Relaxed structures: SnSe2

In SnSe2, every Sn atom was replaced by Ge or Zr. Each began in the structure of SnSe2, and the atoms and the lattice relaxed within its symmetry.

ZrSe2 (P-3m1), relaxed in rev-vdW-DF2 (VASP):
{"group": "P-3m1", "cell": {"a": 3.765, "c": 6.142}, "sites": [["Se", "2d", "1/3", "2/3", 0.2597], ["Zr", "1a", 0, 0, 0]]}

ZrSe2 (P-3m1), relaxed in LDA (Quantum ESPRESSO):
{"group": "P-3m1", "cell": {"a": 3.691, "c": 5.941}, "sites": [["Se", "2d", "1/3", "2/3", 0.267], ["Zr", "1a", 0, 0, 0]]}

ZrSe2 (P-3m1), relaxed in r2SCAN+rVV10 (VASP):
{"group": "P-3m1", "cell": {"a": 3.791, "c": 6.193}, "sites": [["Se", "2d", "1/3", "2/3", 0.2534], ["Zr", "1a", 0, 0, 0]]}

GeSe2 (P-3m1), held on the lattice of SnSe2, relaxed in LDA (Quantum ESPRESSO):
{"group": "P-3m1", "cell": {"a": 3.803, "c": 5.854}, "sites": [["Ge", "1a", 0, 0, 0], ["Se", "2d", "1/3", "2/3", 0.2472]]}
